Tetragonal PtCuCo4 from first principles

This crystal was built from PtCuAl4 (I422; itself made from Al2Cu by substitution) by replacing Al by Co.

PBE: plane-wave DFT (VASP), gave the structure
PET-OMat-S: machine-learned potential, relaxed for itself

Computing times, on virtual CPUs of a shared server
Method | k-points | One run
PBE (VASP) | 9×9×9 | 3.4 min on 1 CPU
SCAN (VASP) | 9×9×9 | 25 min on 6 CPUs
PET-OMat-S | n/a | under 1 s on 1 CPU
One run is the wall time to compute the 6-atom cell from scratch, at fixed geometry with those k-points, plus any analysis of its bands, orbitals and charges, which differs between methods.

A machine-learned potential finds that this structure, once disturbed, distorts and gains at least 321 meV per atom. The plasma energy is the unscreened one, from the bands' slopes on the Fermi surface, which was sampled on a fine grid of its own, and not on the k-mesh. It is not the plasmon's energy, which is shifted by transitions between bands. Among metals that have been measured, Drude fits to optical data mostly come within 10% of such values for simple and noble metals. They are up to about 40% lower for transition metals and their compounds, and lower still for strongly correlated ones. The mean over directions is a root mean square. Spin-orbit coupling can matter with Pt: in tests on metals with 5d elements, it lowered the plasma energy by 5% typically and 17% at most. Bulk PtCuCo4 was computed with parallel spins. At its relaxed geometry under PBE, the lower of two antiparallel starts ends about 90 meV per magnetic atom higher, and no other order was tried.

Property | Method and value
Formation energy (eV/atom) | PBE gives 0.340, PET-OMat-S gives 0.345
Spin moment per atom (μB) | PBE gives 1.24
Volume per atom (Å³) | PBE gives 13.07, PET-OMat-S gives 13.02
Drude plasma energy (mean over directions), in eV | PBE gives 4.36

It has no band gap in PBE, and the states at the Fermi level are mainly Co d.

At 0 K, PET-OMat-S finds it unstable, with imaginary vibration at the zone centre (down to 61i cm⁻¹). In PBE it is unstable against its elements.

The crystal is tetragonal (I422). Its primitive cell in extended XYZ format, in Å:
6
Lattice="-2.8554 2.8554 2.4042 2.8554 -2.8554 2.4042 2.8554 2.8554 -2.4042" pbc="T T T"
Co 0.782 2.073 1.202
Co 3.638 0.782 1.202
Co 2.073 -0.782 1.202
Co -0.782 3.638 1.202
Cu 0 0 0
Pt 0 0 2.404